Crystal record: GeScSb3Te7 (P3m1)

GeScSb3Te7 was built from GeBiSb3Te7 (P3m1; itself made from GeSb4Te7 by substitution) by replacing Bi by Sc.

rev-vdW-DF2: plane-wave DFT (VASP), gave the structure

Computing times, on virtual CPUs of a shared server
Method | k-points | One run
rev-vdW-DF2 (VASP) | 8×8×1 | 3.2 min on 4 CPUs
r2SCAN+rVV10 (VASP) | 8×8×1 | 21 min on 4 CPUs
One run is the wall time to compute the 12-atom cell from scratch, at fixed geometry with those k-points, plus any analysis of its bands, orbitals and charges, which differs between methods.

Spin-orbit coupling is left out of the properties listed below, though the crystal holds Te.

The crystal is trigonal (P3m1). Its primitive cell in fractional coordinates:
a, b, c = 4.255, 4.255, 23.818 Å; α, β, γ = 90°, 90°, 120°
Ge 0 0 0.4988
Sb 0.6667 0.3333 0.9183
Sb 0.3333 0.6667 0.3421
Sb 0.6667 0.3333 0.6557
Te 0.3333 0.6667 0.8468
Te 0.6667 0.3333 0.1456
Te 0 0 0.7296
Te 0.6667 0.3333 0.4297
Te 0.3333 0.6667 0.5728
Te 0 0 0.0077
Te 0 0 0.2703
Sc 0.3333 0.6667 0.0825

Sc has 6 Te at 2.88 to 3.03 Å; Ge has 6 Te at 2.96 to 3.02 Å; Sb has 6 Te at 2.99 to 3.25 Å.

Property | rev-vdW-DF2
Band gap (eV) | 0.40
Formation energy (eV/atom) | −0.345
Volume per atom (Å³) | 31.11
Harmonic-mean hole mass (m_e) | 0.13

In rev-vdW-DF2 the gap is indirect; the valence edge is mainly Te p; the conduction edge is mainly Sb p and Ge p.